Relaxed structures: SrMnSO2

In SrMnSO2, every Sr atom was replaced by Ca or Ba. Each began in the structure of SrMnSO2, and the atoms and the lattice relaxed within its symmetry.

SrMnSO2 (P4/mmm), spin-polarized, unstable to distortion according to a learned potential, relaxed in LDA (VASP):
{"group": "P4/mmm", "cell": {"a": 3.835, "c": 4.534}, "sites": [["Mn", "1d", 0.5, 0.5, 0.5], ["O", "2e", 0, 0.5, 0.5], ["S", "1c", 0.5, 0.5, 0], ["Sr", "1a", 0, 0, 0]]}

BaMnSO2 (P4/mmm), spin-polarized, unstable to distortion according to a learned potential, relaxed in LDA (VASP):
{"group": "P4/mmm", "cell": {"a": 3.992, "c": 4.415}, "sites": [["Ba", "1a", 0, 0, 0], ["Mn", "1d", 0.5, 0.5, 0.5], ["O", "2e", 0, 0.5, 0.5], ["S", "1c", 0.5, 0.5, 0]]}

BaMnSO2 (P4/mmm), held on the lattice of SrMnSO2, spin-polarized, relaxed in LDA (VASP):
{"group": "P4/mmm", "cell": {"a": 3.835, "c": 4.534}, "sites": [["Ba", "1a", 0, 0, 0], ["Mn", "1d", 0.5, 0.5, 0.5], ["O", "2e", 0, 0.5, 0.5], ["S", "1c", 0.5, 0.5, 0]]}
